Relaxed structures: Se

The amount of Sb in Se was varied, by putting it in place of one Se atom in cells of 54, 27 and 18 atoms. In each cell the atoms and the lattice relaxed.

Sb substituting for Se in Se (P3221), 1.85% Sb, relaxed in PBE+D3(BJ):
54
Lattice="12.3328 0.0291 0.0817 6.1412 -10.6368 0 -0.0842 -7.1398 -10.2343" pbc="T T T"
Se 11.7 -15.102 -10.159
Se 5.575 -11.526 -10.207
Se 3.541 -7.98 -10.196
Se 13.765 -11.511 -10.133
Se 7.418 -15.221 -10.048
Se 11.699 -13.354 -8.461
Se 15.811 -13.255 -8.451
Se 5.62 -9.773 -8.524
Se 9.692 -9.83 -8.521
Se 13.782 -9.742 -8.451
Se 3.572 -6.272 -8.464
Se 7.732 -6.227 -8.546
Sb 11.668 -6.079 -8.451
Se 7.572 -13.41 -8.438
Se 9.377 -6.999 -6.936
Se 9.1 -14.248 -6.751
Se 13.24 -14.192 -6.777
Se 11.186 -10.657 -6.789
Se 7.133 -10.647 -6.826
Se 15.323 -10.612 -6.77
Se 5.167 -7.104 -6.794
Se 17.323 -14.109 -6.727
Se 13.34 -7.115 -6.682
Se 5.614 -11.491 -5.11
Se 9.685 -11.495 -5.067
Se 13.833 -11.486 -5.06
Se 3.689 -7.995 -5.09
Se 7.728 -8.022 -5.064
Se 5.614 -4.429 -5.06
Se 9.666 -4.444 -5.052
Se 11.739 -7.971 -5.035
Se 1.445 -4.474 -5.047
Se 5.676 -9.743 -3.423
Se 9.695 -9.713 -3.375
Se 13.867 -9.739 -3.374
Se 3.616 -6.252 -3.409
Se 7.749 -6.344 -3.375
Se 1.489 -2.702 -3.376
Se 5.63 -2.673 -3.375
Se 11.73 -6.248 -3.327
Se 9.736 -2.719 -3.341
Se 7.163 -10.613 -1.715
Se 11.243 -10.596 -1.683
Se 15.423 -10.586 -1.703
Se 9.213 -7.165 -1.687
Se 5.145 -7.054 -1.698
Se 11.209 -3.653 -1.66
Se 3.019 -3.547 -1.69
Se 7.158 -3.537 -1.69
Se 13.275 -7.068 -1.64
Se 9.699 -4.488 0.044
Se 11.813 -0.905 0.014
Se 7.778 -0.829 0.001
Se 15.879 -7.851 0.058

Sb substituting for Se in Se (P3221), 3.7% Sb, relaxed in PBE+D3(BJ):
27
Lattice="6.2265 -3.5726 5.205 -0.0193 -7.1787 -5.205 6.0989 3.5212 -5.087" pbc="T T T"
Sb 5.469 -2.561 -8.57
Se 7.135 -3.637 -6.782
Se 9.749 -4.481 -5.12
Se 5.592 -4.426 -5.108
Se 3.539 -0.966 -5.096
Se 7.66 -0.938 -5.043
Se 1.346 -4.61 -4.93
Se 7.8 -6.378 -3.476
Se 3.626 -6.348 -3.433
Se 1.529 -2.831 -3.373
Se 5.653 -2.76 -3.364
Se 9.766 -2.792 -3.365
Se 3.589 0.799 -3.415
Se 7.689 0.805 -3.365
Se 9.432 -7.109 -1.918
Se 5.179 -7.186 -1.752
Se 3.055 -3.624 -1.67
Se 7.166 -3.631 -1.678
Se 5.075 0.007 -1.684
Se 9.213 -0.041 -1.687
Se 11.236 -3.622 -1.611
Se 5.692 -4.482 0.035
Se 3.588 -0.852 0.04
Se 7.742 -0.918 0.026
Se 11.813 -0.937 0.052
Se 5.695 -2.735 1.721
Se 7.169 -3.516 3.465

Sb substituting for Se in Se (P3221), 5.56% Sb, relaxed in PBE+D3(BJ):
18
Lattice="6.0786 3.5095 0.1473 6.0991 -3.5449 0.0737 -0.1862 -0.1075 -10.2971" pbc="T T T"
Se 7.284 -1.077 -10.033
Sb 5.333 -2.576 -8.507
Se 3.387 0.794 -8.507
Se 7.47 0.741 -8.434
Se 0.938 -0.059 -6.814
Se 4.954 -0.001 -6.763
Se 9.138 -0.006 -6.834
Se 3.497 -0.973 -5.047
Se 5.452 2.611 -4.991
Se 7.495 -1.063 -4.913
Se 5.512 -2.671 -3.359
Se 3.513 0.791 -3.359
Se 7.63 0.68 -3.285
Se 5.049 -0.077 -1.67
Se 9.206 -0.075 -1.657
Se 0.967 0.022 -1.726
Se 3.478 -0.852 0.045
Se 5.537 2.596 0.096
